Relaxed structures: Sr2Ca3LaTe6

In Sr2Ca3LaTe6, one Sr atom in 6 was replaced by K or Ba. All runs used one cell of 36 atoms, in which the atoms and the lattice relaxed.

Sr2Ca3LaTe6 (C2/m), relaxed in r2SCAN:
{"group": "C2/m", "cell": {"a": 20.028, "b": 4.58, "c": 9.21, "beta": 103.2}, "sites": [["Ca", "2a", 0, 0, 0], ["Ca", "4i", 0.167, 0.5, 0.333], ["La", "2c", 0, 0, 0.5], ["Sr", "4i", 0.167, 0.5, 0.8348], ["Te", "4i", 0.0027, 0.5, 0.2471], ["Te", "4i", 0.1633, 0, 0.0912], ["Te", "4i", 0.1675, 0, 0.5752]]}

Sr2Ca3LaTe6 (C2/m), relaxed in PBEsol:
{"group": "C2/m", "cell": {"a": 19.72, "b": 4.514, "c": 9.069, "beta": 103.15}, "sites": [["Ca", "2a", 0, 0, 0], ["Ca", "4i", 0.1672, 0.5, 0.3332], ["La", "2c", 0, 0, 0.5], ["Sr", "4i", 0.1671, 0.5, 0.835], ["Te", "4i", 0.0028, 0.5, 0.2474], ["Te", "4i", 0.1632, 0, 0.0915], ["Te", "4i", 0.1674, 0, 0.5752]]}

Sr2Ca3LaTe6 (C2/m), relaxed in HSE06:
{"group": "C2/m", "cell": {"a": 19.993, "b": 4.567, "c": 9.201, "beta": 103.2}, "sites": [["Ca", "2a", 0, 0, 0], ["Ca", "4i", 0.1669, 0.5, 0.333], ["La", "2c", 0, 0, 0.5], ["Sr", "4i", 0.1669, 0.5, 0.8346], ["Te", "4i", 0.0027, 0.5, 0.2475], ["Te", "4i", 0.1634, 0, 0.0911], ["Te", "4i", 0.1673, 0, 0.5752]]}

K substituting for Sr in Sr2Ca3LaTe6 (C2/m), 1 in 6, relaxed in r2SCAN:
36
Lattice="-2.1071 4.5931 8.9972 -10.042 6.8889 0.0086 -10.0417 -6.8885 0.0077" pbc="T T T"
Ca -10.063 -2.284 0.013
Ca -10.058 2.287 0.013
Te -6.96 -2.299 0.824
Te -17.089 0.001 0.823
Te -6.958 2.299 0.826
K -13.761 0.001 1.483
Sr -3.707 2.324 1.478
Sr -13.752 4.565 1.485
Te -10.513 -4.588 2.244
Te -10.516 4.589 2.244
Te -10.448 0 2.262
Ca -7.371 0.002 3.007
Ca -17.406 2.283 3.001
Ca -7.37 4.606 2.994
Te -4.241 -0.003 3.81
Te -14.298 -2.341 3.879
Te -14.299 2.35 3.879
La -11.11 -2.286 4.496
La -11.116 2.286 4.493
La -11.098 6.891 4.506
Te -7.913 2.301 5.182
Te -17.947 4.589 5.186
Te -7.908 6.89 5.182
Ca -14.798 -0.004 5.989
Ca -4.761 2.298 6.005
Ca -14.808 4.596 6.045
Te -11.666 0.002 6.771
Te -11.667 4.595 6.775
Te -11.66 9.182 6.771
Sr -8.42 -0.017 7.541
Sr -8.437 4.593 7.525
Sr -18.458 2.315 7.553
Te -15.214 2.241 8.136
Te -15.215 6.939 8.136
Te -5.202 4.596 8.189
Ca -2.129 4.591 8.99

K substituting for Sr in Sr2Ca3LaTe6 (C2/m), 1 in 6, relaxed in PBEsol:
36
Lattice="-2.072 4.5263 8.8618 -9.8881 6.7887 0.0053 -9.8878 -6.7882 0.0043" pbc="T T T"
Ca -9.907 -2.252 0.01
Ca -9.902 2.254 0.009
Te -6.856 -2.265 0.812
Te -16.828 0.001 0.808
Te -6.854 2.265 0.815
K -13.55 0.001 1.454
Sr -3.648 2.287 1.453
Sr -13.54 4.501 1.458
Te -10.348 -4.522 2.208
Te -10.289 0 2.226
Te -10.352 4.523 2.208
Ca -7.253 0.002 2.963
Ca -17.138 2.251 2.954
Ca -7.256 4.538 2.951
Te -14.075 -2.305 3.811
Te -4.173 -0.003 3.753
Te -14.077 2.314 3.815
La -10.937 -2.254 4.427
La -10.942 2.254 4.424
La -10.925 6.79 4.436
Te -7.789 2.267 5.102
Te -17.67 4.522 5.103
Te -7.785 6.79 5.103
Ca -14.571 -0.007 5.891
Ca -4.688 2.265 5.91
Ca -14.581 4.532 5.946
Te -11.488 0.002 6.666
Te -11.489 4.528 6.668
Te -11.482 9.049 6.665
Sr -8.291 -0.015 7.425
Sr -18.175 2.28 7.434
Sr -8.309 4.526 7.411
Te -14.976 2.209 8.007
Te -14.977 6.838 8.01
Te -5.12 4.529 8.06
Ca -2.097 4.524 8.854

K substituting for Sr in Sr2Ca3LaTe6 (C2/m), 1 in 6, relaxed in HSE06:
36
Lattice="-2.1022 4.5828 8.9868 -10.026 6.8732 0.0071 -10.0256 -6.8726 0.0058" pbc="T T T"
Ca -10.047 -2.279 0.012
Ca -10.042 2.281 0.012
Te -6.949 -2.293 0.821
Te -17.067 0.001 0.816
Te -6.946 2.294 0.824
K -13.74 0.001 1.478
Sr -3.699 2.319 1.477
Sr -13.729 4.554 1.482
Te -10.498 -4.577 2.245
Te -10.502 4.578 2.245
Te -10.43 0 2.264
Ca -7.358 0.002 3.004
Ca -17.379 2.278 2.995
Ca -7.36 4.596 2.99
Te -4.228 -0.003 3.804
Te -14.27 -2.338 3.873
Te -14.271 2.348 3.874
La -11.091 -2.281 4.49
La -11.097 2.281 4.487
La -11.079 6.875 4.5
Te -7.905 2.296 5.175
Te -17.922 4.578 5.178
Te -7.899 6.874 5.176
Ca -14.771 -0.005 5.977
Ca -4.75 2.293 5.996
Ca -14.781 4.587 6.035
Te -11.643 0.003 6.757
Te -11.643 4.584 6.761
Te -11.636 9.161 6.757
Sr -8.407 -0.016 7.529
Sr -18.428 2.309 7.541
Sr -8.423 4.583 7.515
Te -15.188 2.232 8.122
Te -15.189 6.927 8.122
Te -5.194 4.586 8.18
Ca -2.127 4.581 8.979

Ba substituting for Sr in Sr2Ca3LaTe6 (C2/m), 1 in 6, relaxed in r2SCAN:
36
Lattice="-2.1053 4.5937 8.9988 -10.0451 6.8917 0.0049 -10.0452 -6.8918 0.0061" pbc="T T T"
Ca -10.039 -2.301 0.005
Ca -10.035 2.302 0.007
Te -6.952 -2.3 0.825
Te -17.085 -0.001 0.811
Te -6.947 2.301 0.823
Ba -13.746 -0.001 1.498
Sr -3.702 2.291 1.483
Sr -13.752 4.601 1.496
Te -10.517 -4.593 2.235
Te -10.521 4.591 2.233
Te -10.426 0.001 2.251
Ca -7.359 0.001 3.011
Ca -17.443 2.302 3.008
Ca -7.403 4.588 2.998
Te -4.244 0.002 3.824
Te -14.315 -2.356 3.871
Te -14.318 2.354 3.881
La -11.091 -2.296 4.508
La -11.099 2.296 4.508
La -11.094 6.89 4.505
Te -7.898 2.299 5.182
Te -17.936 4.596 5.193
Te -7.895 6.887 5.173
Ca -14.802 -0.022 5.992
Ca -4.759 2.299 6.004
Ca -14.805 4.613 6.025
Te -11.687 -0.002 6.774
Te -11.682 4.598 6.783
Te -11.679 9.186 6.773
Sr -8.454 0.003 7.513
Sr -18.492 2.294 7.517
Sr -8.45 4.593 7.517
Te -15.224 2.24 8.133
Te -15.228 6.947 8.143
Te -5.208 4.592 8.18
Ca -2.138 4.592 8.989

Ba substituting for Sr in Sr2Ca3LaTe6 (C2/m), 1 in 6, relaxed in PBEsol:
36
Lattice="-2.0678 4.5259 8.8599 -9.8875 6.7897 0 -9.8876 -6.7898 0.0009" pbc="T T T"
Ca -9.883 -2.266 0.001
Ca -9.879 2.268 0.003
Te -6.846 -2.265 0.812
Te -16.818 -0.001 0.792
Te -6.842 2.265 0.81
Ba -13.531 -0.001 1.464
Sr -3.642 2.256 1.455
Sr -13.536 4.534 1.466
Te -10.348 -4.526 2.197
Te -10.264 0.001 2.216
Te -10.352 4.524 2.197
Ca -7.237 0.001 2.965
Ca -17.163 2.267 2.955
Ca -7.28 4.521 2.95
Te -14.083 -2.321 3.8
Te -4.172 0.002 3.765
Te -14.088 2.318 3.814
La -10.915 -2.264 4.434
La -10.922 2.264 4.434
La -10.916 6.789 4.431
Te -7.772 2.265 5.099
Te -17.653 4.528 5.104
Te -7.769 6.785 5.09
Ca -14.569 -0.024 5.887
Ca -4.685 2.265 5.907
Ca -14.573 4.548 5.926
Te -11.502 -0.002 6.662
Te -11.497 4.53 6.671
Te -11.494 9.05 6.663
Sr -8.317 0.003 7.396
Sr -18.197 2.259 7.395
Sr -8.315 4.526 7.399
Te -14.978 2.207 7.998
Te -5.122 4.524 8.047
Te -14.983 6.846 8.012
Ca -2.104 4.524 8.849

Ba substituting for Sr in Sr2Ca3LaTe6 (C2/m), 1 in 6, relaxed in HSE06:
36
Lattice="-2.1017 4.5797 8.9876 -10.0253 6.8708 0.0055 -10.0253 -6.8708 0.0068" pbc="T T T"
Ca -10.019 -2.294 0.006
Ca -10.015 2.295 0.007
Te -6.937 -2.293 0.824
Te -17.048 0 0.811
Te -6.933 2.293 0.822
Ba -13.717 -0.001 1.499
Sr -3.692 2.284 1.483
Sr -13.723 4.587 1.497
Te -10.498 -4.579 2.237
Te -10.502 4.578 2.234
Te -10.409 0.001 2.253
Ca -7.346 0.001 3.009
Ca -17.411 2.295 3.006
Ca -7.39 4.574 2.995
Te -4.231 0.001 3.82
Te -14.282 -2.347 3.866
Te -14.286 2.346 3.876
La -11.07 -2.289 4.503
La -11.077 2.289 4.503
La -11.072 6.869 4.5
Te -7.887 2.292 5.177
Te -17.905 4.582 5.187
Te -7.884 6.866 5.167
Ca -14.77 -0.022 5.985
Ca -4.748 2.291 5.996
Ca -14.774 4.599 6.018
Te -11.662 -0.002 6.763
Te -11.658 4.584 6.771
Te -11.655 9.158 6.762
Sr -8.44 0.003 7.502
Sr -18.458 2.287 7.507
Sr -8.436 4.579 7.506
Te -15.196 2.234 8.126
Te -15.2 6.925 8.136
Te -5.199 4.578 8.17
Ca -2.134 4.578 8.977
